Relaxed structures: FePd2Ni

In FePd2Ni, every Pd atom was replaced by Mn, Co or Pt. Each began in the structure of FePd2Ni, and the atoms and the lattice relaxed within its symmetry.

FePd2Ni (P2/m), spin-polarized, relaxed in SCAN+rVV10 (VASP):
{"group": "P2/m", "cell": {"a": 4.511, "b": 2.676, "c": 4.693, "beta": 111.31}, "sites": [["Fe", "1a", 0, 0, 0], ["Ni", "1f", 0, 0.5, 0.5], ["Pd", "1e", 0.5, 0.5, 0], ["Pd", "1g", 0.5, 0, 0.5]]}

FePd2Ni (P2/m), spin-polarized, relaxed in LDA (SIESTA):
{"group": "P2/m", "cell": {"a": 4.447, "b": 2.645, "c": 4.558, "beta": 110.12}, "sites": [["Fe", "1a", 0, 0, 0], ["Ni", "1f", 0, 0.5, 0.5], ["Pd", "1e", 0.5, 0.5, 0], ["Pd", "1g", 0.5, 0, 0.5]]}

FeMn2Ni (P2/m), spin-polarized, relaxed in LDA (SIESTA) (doubtful):
{"group": "P2/m", "cell": {"a": 4.198, "b": 2.413, "c": 4.22, "beta": 109.68}, "sites": [["Fe", "1a", 0, 0, 0], ["Mn", "1f", 0, 0.5, 0.5], ["Mn", "1g", 0.5, 0, 0.5], ["Ni", "1e", 0.5, 0.5, 0]]}

FeCo2Ni (P2/m), spin-polarized, relaxed in SCAN+rVV10 (VASP):
{"group": "P2/m", "cell": {"a": 4.2, "b": 2.539, "c": 4.209, "beta": 106.26}, "sites": [["Co", "1e", 0.5, 0.5, 0], ["Co", "1g", 0.5, 0, 0.5], ["Fe", "1a", 0, 0, 0], ["Ni", "1f", 0, 0.5, 0.5]]}

FeCo2Ni (P2/m), spin-polarized, relaxed in LDA (SIESTA):
{"group": "P2/m", "cell": {"a": 4.208, "b": 2.431, "c": 4.227, "beta": 109.45}, "sites": [["Co", "1e", 0.5, 0.5, 0], ["Co", "1g", 0.5, 0, 0.5], ["Fe", "1a", 0, 0, 0], ["Ni", "1f", 0, 0.5, 0.5]]}

FePt2Ni (P2/m), spin-polarized, relaxed in SCAN+rVV10 (VASP):
{"group": "P2/m", "cell": {"a": 4.516, "b": 2.681, "c": 4.666, "beta": 110.99}, "sites": [["Fe", "1a", 0, 0, 0], ["Ni", "1f", 0, 0.5, 0.5], ["Pt", "1e", 0.5, 0.5, 0], ["Pt", "1g", 0.5, 0, 0.5]]}

FePt2Ni (P2/m), spin-polarized, relaxed in LDA (SIESTA):
{"group": "P2/m", "cell": {"a": 4.48, "b": 2.673, "c": 4.611, "beta": 110.32}, "sites": [["Fe", "1a", 0, 0, 0], ["Ni", "1f", 0, 0.5, 0.5], ["Pt", "1e", 0.5, 0.5, 0], ["Pt", "1g", 0.5, 0, 0.5]]}

FeMn2Ni (P2/m), held on the lattice of FePd2Ni, spin-polarized, relaxed in PBEsol (VASP):
{"group": "P2/m", "cell": {"a": 4.497, "b": 2.671, "c": 4.612, "beta": 110.27}, "sites": [["Fe", "1a", 0, 0, 0], ["Mn", "1e", 0.5, 0.5, 0], ["Mn", "1g", 0.5, 0, 0.5], ["Ni", "1f", 0, 0.5, 0.5]]}

FeMn2Ni (P2/m), held on the lattice of FePd2Ni, spin-polarized, relaxed in SCAN+rVV10 (VASP):
{"group": "P2/m", "cell": {"a": 4.511, "b": 2.676, "c": 4.692, "beta": 111.31}, "sites": [["Fe", "1a", 0, 0, 0], ["Mn", "1e", 0.5, 0.5, 0], ["Mn", "1g", 0.5, 0, 0.5], ["Ni", "1f", 0, 0.5, 0.5]]}
